Relaxed structures: Hf6FeGa2

In Hf6FeGa2, every Fe atom was replaced by Mo, W or Re. Each began in the structure of Hf6FeGa2, and the atoms and the lattice relaxed within its symmetry.

Hf6FeGa2 (P-62m), relaxed in PBEsol (VASP):
{"group": "P-62m", "cell": {"a": 7.666, "c": 3.272}, "sites": [["Fe", "1a", 0, 0, 0], ["Ga", "2d", "1/3", "2/3", 0.5], ["Hf", "3f", 0, 0.6019, 0], ["Hf", "3g", 0, 0.2499, 0.5]]}
